Trigonal PbGeP2 from first principles

PbGeP2 was modelled from PbGeN2 (P3m1; itself made from GaN by substitution) by replacing N by P.

The geometry is from PBE+D3(BJ) (GPAW, 850 eV cutoff) under symmetry constraints. Single-point runs followed with the hybrid HSE06 (VASP) and r2SCAN+rVV10 (VASP).

Computing times, on virtual CPUs of a shared server
Method | k-points | One run
PBE+D3(BJ) (GPAW) | 11×11×4 | 2 min on 2 CPUs
r2SCAN+rVV10 (VASP) | 11×11×4 | not given
HSE06 (VASP) | 6×6×2 | not given
One run is the wall time to compute the 4-atom cell from scratch, at fixed geometry with those k-points, plus any analysis of its bands, orbitals and charges, which differs between methods.

A machine-learned potential finds that this structure, once disturbed, distorts and gains at least 41 meV per atom. Spin-orbit coupling is left out of the properties listed below, though the crystal holds Pb. The formation energy's elemental references include orthorhombic P.

data_PbGeP2
_symmetry_space_group_name_H-M 'P3m1'
_symmetry_Int_Tables_number 156
_cell_length_a 3.812
_cell_length_b 3.812
_cell_length_c 8.555
_cell_angle_alpha 90
_cell_angle_beta 90
_cell_angle_gamma 120
loop_
_atom_site_label
_atom_site_fract_x
_atom_site_fract_y
_atom_site_fract_z
P1 0.3333 0.6667 0.9211
P2 0 0 0.3093
Ge1 0 0 0.0392
Pb1 0.3333 0.6667 0.4804

Ge has 4 P at 2.31 to 2.42 Å.

In PBE+D3(BJ) it is unstable against its elements.

Property | Method and value
Band gap (eV) | PBE+D3(BJ) gives 0.08, HSE06 gives 0.62, r2SCAN+rVV10 gives 0.25
Formation energy (eV/atom) | PBE+D3(BJ) gives 0.130
Volume per atom (Å³) | PBE+D3(BJ) gives 26.92